Relaxed structures: BaLa2Co

Films of BaLa2Co with (11-20) faces were cut to different thicknesses. Each has the bulk's composition, and bare surfaces. Indices refer to the conventional cell of the ordered crystal (P-3m1). The in-plane lattice was held at the bulk's, and all atoms relaxed.

The (11-20) surface of BaLa2Co (P-3m1), 4.1 Å film, relaxed in r2SCAN:
8
Lattice="9.9641 0 0 0 7.17 0 0 0 15.0275" pbc="T T F"
Ba 0 3.585 6.066
La 6.481 1.346 6.687
La 3.483 5.824 6.687
Co 4.982 3.585 7.017
Co 4.982 0 8.011
La 3.483 2.239 8.341
La 6.481 4.931 8.341
Ba 0 0 8.961

The (11-20) surface of BaLa2Co (P-3m1), 4.1 Å film, relaxed in PBEsol:
8
Lattice="9.6477 0 0 0 7.0235 0 0 0 15.0275" pbc="T T F"
Ba 0 3.512 6.118
La 6.262 1.22 6.639
La 3.386 5.804 6.639
Co 4.824 3.512 6.834
Co 4.824 0 8.194
La 3.386 2.292 8.389
La 6.262 4.731 8.389
Ba 0 0 8.91

The (11-20) surface of BaLa2Co (P-3m1), 6.1 Å film, relaxed in r2SCAN:
12
Lattice="9.9641 0 0 0 7.17 0 0 0 17.055" pbc="T T F"
Ba 0 3.585 6.304
La 6.25 1.679 6.663
La 3.715 5.491 6.663
Co 4.982 3.585 7.352
Ba 0 0 8.528
Co 4.982 0 8.528
La 3.172 1.891 8.528
La 6.792 5.279 8.528
Co 4.982 3.585 9.703
La 6.25 1.679 10.392
La 3.715 5.491 10.392
Ba 0 3.585 10.751

The (11-20) surface of BaLa2Co (P-3m1), 6.1 Å film, relaxed in PBEsol (doubtful: this method may have relaxed the cell to another structure than the given one):
12
Lattice="9.6477 0 0 0 7.0235 0 0 0 17.055" pbc="T T F"
Ba 0 3.512 6.331
La 6.161 1.352 6.657
Co 4.824 3.512 6.652
La 3.486 5.671 6.657
Ba 0 0 8.528
Co 4.824 0 8.528
La 3.333 2.359 8.528
La 6.315 4.664 8.528
La 6.161 1.352 10.398
Co 4.824 3.512 10.403
La 3.486 5.671 10.398
Ba 0 3.512 10.724

The (11-20) surface of BaLa2Co (P-3m1), 8.1 Å film, relaxed in r2SCAN:
16
Lattice="9.9641 0 0 0 7.17 0 0 0 19.0825" pbc="T T F"
Ba 0 3.585 5.815
La 6.398 1.246 6.75
Co 4.982 3.585 6.672
La 3.566 5.924 6.75
Co 4.982 0 8.345
La 3.496 2.546 8.398
La 6.468 4.624 8.398
Ba 0 0 8.628
Ba 0 3.585 10.455
La 6.468 1.039 10.685
Co 4.982 3.585 10.737
La 3.496 6.131 10.685
La 3.566 2.339 12.333
La 6.398 4.831 12.333
Co 4.982 0 12.41
Ba 0 0 13.268

The (11-20) surface of BaLa2Co (P-3m1), 8.1 Å film, relaxed in PBEsol:
16
Lattice="9.6477 0 0 0 7.0235 0 0 0 19.0825" pbc="T T F"
Ba 0 3.512 5.967
Co 4.824 3.512 6.693
La 6.221 1.245 6.761
La 3.426 5.778 6.761
Co 4.824 0 8.417
La 3.353 2.459 8.453
La 6.295 4.564 8.453
Ba 0 0 8.651
Ba 0 3.512 10.432
La 6.295 1.053 10.629
La 3.353 5.971 10.629
Co 4.824 3.512 10.666
La 3.426 2.267 12.322
La 6.221 4.757 12.322
Co 4.824 0 12.39
Ba 0 0 13.116
